Computed properties of Cu4CdHgGe2Se8 (Amm2)

Cu4CdHgGe2Se8 was derived from Cu2HgGeSe4 (I-42m) by replacing 50% of the Hg by Cd in an ordered pattern.

Method
The geometry is from PBEsol (GPAW, 550 eV cutoff) under symmetry constraints. Values from the machine-learned potential MACE-MPA-0 follow a separate relaxation.

Computing times, on virtual CPUs of a shared server
Method | k-points | One run
PBEsol (GPAW) | 4×4×3 | 4.6 min on 2 CPUs
MACE-MPA-0 | n/a | under 1 s on 1 CPU
One run is the wall time to compute the 16-atom cell from scratch, at fixed geometry with those k-points, plus any analysis of its bands, orbitals and charges, which differs between methods.

Structure
The crystal is orthorhombic (Amm2). Its primitive cell in fractional coordinates:
a, b, c = 6.85, 6.85, 8.141 Å; α, β, γ = 90°, 90°, 72.84°
Cu 0.9996 0.5003 0.7506
Cu 0.5003 0.9996 0.2494
Cu 0.5003 0.9996 0.7506
Cu 0.9996 0.5003 0.2494
Ge 0.4994 0.4994 0
Ge 0.0004 0.0004 0.5
Se 0.8638 0.8638 0.7329
Se 0.3619 0.3619 0.2313
Se 0.4035 0.8687 0
Se 0.9072 0.3694 0.5
Se 0.8687 0.4035 0
Se 0.3694 0.9072 0.5
Se 0.3619 0.3619 0.7687
Se 0.8638 0.8638 0.2671
Cd 0.0001 0.0001 0
Hg 0.5002 0.5002 0.5

Cd has 4 Se at 2.64 Å; Cu has 4 Se at 2.39 Å; Hg has 4 Se at 2.66 to 2.67 Å.

Properties
Formation energy (eV/atom): PBEsol gives −0.279, MACE-MPA-0 gives −0.303
Volume per atom (Å³): PBEsol gives 22.81, MACE-MPA-0 gives 24.04
Bulk modulus (GPa): MACE-MPA-0 gives 54

It has no band gap in PBEsol.

Stability
At 0 K, MACE-MPA-0 finds no imaginary vibration in a supercell of 64 atoms.